Relaxed structures: Ga2NP

In Ga2NP, every P atom was replaced by As or Sb. Each began in the structure of Ga2NP, and the atoms and the lattice relaxed within its symmetry.

Ga2NAs (R3m), held on the lattice of Ga2NP, relaxed in PBEsol (VASP):
{"group": "R3m", "cell": {"a": 3.51, "c": 17.478}, "sites": [["As", "3a", 0, 0, 0.8784], ["Ga", "3a", 0, 0, 0.0141], ["Ga", "3a", 0, 0, 0.4835], ["N", "3a", 0, 0, 0.3741]]}
